Orthorhombic UBi2 from first principles

This crystal was derived from UAs2 (Pnma) by replacing As by Bi.

Method
Structure relaxed by PBEsol in our DFT code. Also run on that structure: the hybrid HSE06 (our DFT code).

Computing times, on virtual CPUs of a shared AMD EPYC server
Method | k-points | One run
PBEsol (our DFT code) | 4×8×3 | 94 s on 4 CPUs
v2-sregTM (VASP) | 4×8×3 | not given
r2SCAN (VASP) | 4×8×3 | not given
HSE12s (our DFT code) | 4×8×3 | 62 min on 16 CPUs
HSE06 (our DFT code) | 4×8×3 | 35 min on 16 CPUs
One run is the wall time to compute the 12-atom cell from scratch, at fixed geometry with those k-points, plus any analysis of its bands, orbitals and charges, which differs between methods.

In compounds of U, Np and Pu the orbital moment opposes the spin and is usually the larger, so a spin moment doesn't compare with a measured moment. Several 5f metals to which DFT gives moments, such as δ-Pu and UAl2, really have no magnetic order. Spin-orbit coupling is strong in a 5f shell, and a method leaves it out unless its name or settings say otherwise. PBEsol: Without a Hubbard U, the 5f levels lie too near the Fermi level, and PBEsol's volumes for magnetic 5f compounds are typically 4 to 5% below the measured ones. HSE06: A partly filled 5f shell can settle in one of several states, which need not be the lowest, nor the same in every cell. HSE06 tends to make a metal's bands too wide and its moments too large, so a GGA is often nearer to measurement. Bulk UBi2 was computed with parallel spins. At its relaxed geometry under PBEsol, the lower of two antiparallel starts ends within 15 meV per magnetic atom, so the true order is left open.

Structure
The crystal is orthorhombic (Pnma). Its primitive cell in extended XYZ format, in Å:
12
Lattice="0 0 7.6341 4.3208 0 0 0 10.4794 0" pbc="T T T"
Bi 1.08 4.684 4.812
Bi 1.08 0.556 0.995
Bi 3.241 5.795 2.822
Bi 3.241 9.924 6.639
Bi 1.08 8.572 4.471
Bi 1.08 7.147 0.654
Bi 3.241 1.907 3.163
Bi 3.241 3.332 6.98
U 1.08 1.52 5.434
U 1.08 3.72 1.617
U 3.241 8.959 2.2
U 3.241 6.76 6.017

Properties
Formation energy (eV/atom): PBEsol gives 0.128
Spin moment per atom (μB): PBEsol gives 0.73, HSE06 gives 0.85
Volume per atom (Å³): PBEsol gives 28.81
Bulk modulus (GPa): PBEsol gives 67

It has no band gap in PBEsol, and the states at the Fermi level are mainly U f. It has none in HSE12s or HSE06 either. r2SCAN in the program VASP disagrees on the formation energy, giving −0.282 eV/atom.

Experiment
A sample of this composition has been made, with a cell that fits P4/nmm (Leciejewicz et al., 1967).

Stability
At 0 K, PBEsol finds no imaginary vibration at the zone centre. In PBEsol it is unstable against its elements.